Relaxed structures: Ge2S3Se

Biaxial strain was applied to Ge2S3Se in the (100) plane. Positive strain is tensile. Indices refer to the conventional cell of the ordered crystal (Pm). On the hexagonal axes of the simpler crystal in which S and Se aren't told apart, (100) is of the type {0001}. The atoms and the rest of the lattice relaxed, so that the only stress is the imposed one.

Ge2S3Se (Pm), -2% biaxial strain in the (100) plane, relaxed in r2SCAN+rVV10 (our DFT code):
{"group": "Pm", "cell": {"a": 5.863, "b": 3.393, "c": 6.052, "beta": 90.04}, "sites": [["Ge", "1a", 0.9977, 0, 0.9955], ["Ge", "1b", 0.5022, 0.5, 0.9971], ["S", "1a", 0.3334, 0, 0.7677], ["S", "1a", 0.6688, 0, 0.2244], ["S", "1b", 0.8323, 0.5, 0.7656], ["Se", "1b", 0.1655, 0.5, 0.2498]]}

Ge2S3Se (Pm), -2% biaxial strain in the (100) plane, relaxed in rVV10 (our DFT code):
{"group": "Pm", "cell": {"a": 5.978, "b": 3.477, "c": 6.001, "beta": 90.21}, "sites": [["Ge", "1a", 0.9938, 0, 0.0027], ["Ge", "1b", 0.998, 0.5, 0.4976], ["S", "1a", 0.2321, 0, 0.3314], ["S", "1a", 0.7595, 0, 0.6648], ["S", "1b", 0.7573, 0.5, 0.1675], ["Se", "1b", 0.2593, 0.5, 0.8361]]}

Ge2S3Se (Pm), -2% biaxial strain in the (100) plane, relaxed in LDA (Quantum ESPRESSO):
{"group": "Pm", "cell": {"a": 5.809, "b": 3.364, "c": 5.83, "beta": 90.2}, "sites": [["Ge", "1a", 0.0026, 0, 0.9928], ["Ge", "1b", 0.4978, 0.5, 0.9987], ["S", "1a", 0.3308, 0, 0.234], ["S", "1a", 0.6648, 0, 0.7582], ["S", "1b", 0.1676, 0.5, 0.7551], ["Se", "1b", 0.8364, 0.5, 0.2611]]}

Ge2S3Se (Pm), -1% biaxial strain in the (100) plane, relaxed in r2SCAN+rVV10 (our DFT code):
{"group": "Pm", "cell": {"a": 5.923, "b": 3.428, "c": 6.016, "beta": 90.02}, "sites": [["Ge", "1a", 0.9976, 0, 0.9956], ["Ge", "1b", 0.5023, 0.5, 0.997], ["S", "1a", 0.3334, 0, 0.7676], ["S", "1a", 0.6688, 0, 0.2246], ["S", "1b", 0.8323, 0.5, 0.7655], ["Se", "1b", 0.1655, 0.5, 0.2498]]}

Ge2S3Se (Pm), -1% biaxial strain in the (100) plane, relaxed in rVV10 (our DFT code):
{"group": "Pm", "cell": {"a": 5.921, "b": 3.512, "c": 6.062, "beta": 90.07}, "sites": [["Ge", "1a", 0.9948, 0, 0.0028], ["Ge", "1b", 0.9974, 0.5, 0.4973], ["S", "1a", 0.233, 0, 0.3308], ["S", "1a", 0.7585, 0, 0.6656], ["S", "1b", 0.7565, 0.5, 0.1683], ["Se", "1b", 0.2598, 0.5, 0.8351]]}

Ge2S3Se (Pm), -1% biaxial strain in the (100) plane, relaxed in LDA (Quantum ESPRESSO):
{"group": "Pm", "cell": {"a": 5.763, "b": 3.398, "c": 5.868, "beta": 90.01}, "sites": [["Ge", "1a", 0.9941, 0, 0.9976], ["Ge", "1b", 0.9981, 0.5, 0.5025], ["S", "1a", 0.2353, 0, 0.6696], ["S", "1a", 0.7568, 0, 0.3343], ["S", "1b", 0.7543, 0.5, 0.8315], ["Se", "1b", 0.2615, 0.5, 0.1646]]}

Ge2S3Se (Pm), +1% biaxial strain in the (100) plane, relaxed in r2SCAN+rVV10 (our DFT code):
{"group": "Pm", "cell": {"a": 5.935, "b": 3.497, "c": 6.042, "beta": 90.03}, "sites": [["Ge", "1a", 0.996, 0, 0.0029], ["Ge", "1b", 0.9968, 0.5, 0.4973], ["S", "1a", 0.2251, 0, 0.3313], ["S", "1a", 0.767, 0, 0.6662], ["S", "1b", 0.7649, 0.5, 0.1677], ["Se", "1b", 0.2502, 0.5, 0.8346]]}

Ge2S3Se (Pm), +1% biaxial strain in the (100) plane, relaxed in rVV10 (our DFT code):
{"group": "Pm", "cell": {"a": 5.81, "b": 3.583, "c": 6.184, "beta": 90.12}, "sites": [["Ge", "1a", 0.9955, 0, 0.0034], ["Ge", "1b", 0.9969, 0.5, 0.4968], ["S", "1a", 0.2349, 0, 0.3309], ["S", "1a", 0.7563, 0, 0.6653], ["S", "1b", 0.7544, 0.5, 0.1684], ["Se", "1b", 0.2619, 0.5, 0.8352]]}

Ge2S3Se (Pm), +1% biaxial strain in the (100) plane, relaxed in LDA (Quantum ESPRESSO):
{"group": "Pm", "cell": {"a": 5.642, "b": 3.467, "c": 5.987, "beta": 90.05}, "sites": [["Ge", "1a", 0.9944, 0, 0.003], ["Ge", "1b", 0.9979, 0.5, 0.4971], ["S", "1a", 0.2375, 0, 0.3304], ["S", "1a", 0.7545, 0, 0.6653], ["S", "1b", 0.752, 0.5, 0.1687], ["Se", "1b", 0.2637, 0.5, 0.8356]]}

Ge2S3Se (Pm), +2% biaxial strain in the (100) plane, relaxed in r2SCAN+rVV10 (our DFT code):
{"group": "Pm", "cell": {"a": 5.888, "b": 3.532, "c": 6.102, "beta": 90.05}, "sites": [["Ge", "1a", 0.9962, 0, 0.0031], ["Ge", "1b", 0.9966, 0.5, 0.4971], ["S", "1a", 0.2255, 0, 0.3313], ["S", "1a", 0.7666, 0, 0.666], ["S", "1b", 0.7645, 0.5, 0.1678], ["Se", "1b", 0.2506, 0.5, 0.8346]]}

Ge2S3Se (Pm), +2% biaxial strain in the (100) plane, relaxed in rVV10 (our DFT code):
{"group": "Pm", "cell": {"a": 5.747, "b": 3.619, "c": 6.246, "beta": 90.15}, "sites": [["Ge", "1a", 0.996, 0, 0.0039], ["Ge", "1b", 0.9965, 0.5, 0.4965], ["S", "1a", 0.2361, 0, 0.3309], ["S", "1a", 0.7549, 0, 0.6651], ["S", "1b", 0.7531, 0.5, 0.1684], ["Se", "1b", 0.2633, 0.5, 0.8352]]}

Ge2S3Se (Pm), +2% biaxial strain in the (100) plane, relaxed in LDA (Quantum ESPRESSO):
{"group": "Pm", "cell": {"a": 5.57, "b": 3.501, "c": 6.046, "beta": 90.07}, "sites": [["Ge", "1a", 0.9946, 0, 0.0033], ["Ge", "1b", 0.9978, 0.5, 0.4968], ["S", "1a", 0.239, 0, 0.3305], ["S", "1a", 0.7529, 0, 0.6651], ["S", "1b", 0.7504, 0.5, 0.1687], ["Se", "1b", 0.2654, 0.5, 0.8357]]}

Ge2S3Se (Pm), +2% biaxial strain in the (100) plane, other dimensions held, relaxed in r2SCAN+rVV10 (our DFT code):
{"group": "Pm", "cell": {"a": 5.977, "b": 3.532, "c": 6.102, "beta": 90.0}, "sites": [["Ge", "1a", 0.9965, 0, 0.0031], ["Ge", "1b", 0.9964, 0.5, 0.4972], ["S", "1a", 0.2222, 0, 0.3313], ["S", "1a", 0.7697, 0, 0.6665], ["S", "1b", 0.7678, 0.5, 0.1677], ["Se", "1b", 0.2474, 0.5, 0.8343]]}

Ge2S3Se (Pm), +2% biaxial strain in the (100) plane, other dimensions held, relaxed in rVV10 (our DFT code):
{"group": "Pm", "cell": {"a": 5.868, "b": 3.619, "c": 6.246, "beta": 90.1}, "sites": [["Ge", "1a", 0.9965, 0, 0.0038], ["Ge", "1b", 0.9961, 0.5, 0.4967], ["S", "1a", 0.2315, 0, 0.331], ["S", "1a", 0.7593, 0, 0.6656], ["S", "1b", 0.7578, 0.5, 0.1681], ["Se", "1b", 0.2589, 0.5, 0.8349]]}

Ge2S3Se (Pm), +2% biaxial strain in the (100) plane, other dimensions held, relaxed in LDA (Quantum ESPRESSO):
{"group": "Pm", "cell": {"a": 5.707, "b": 3.501, "c": 6.046, "beta": 90.04}, "sites": [["Ge", "1a", 0.9954, 0, 0.0034], ["Ge", "1b", 0.9971, 0.5, 0.4969], ["S", "1a", 0.2334, 0, 0.3306], ["S", "1a", 0.7583, 0, 0.6655], ["S", "1b", 0.756, 0.5, 0.1684], ["Se", "1b", 0.2597, 0.5, 0.8353]]}
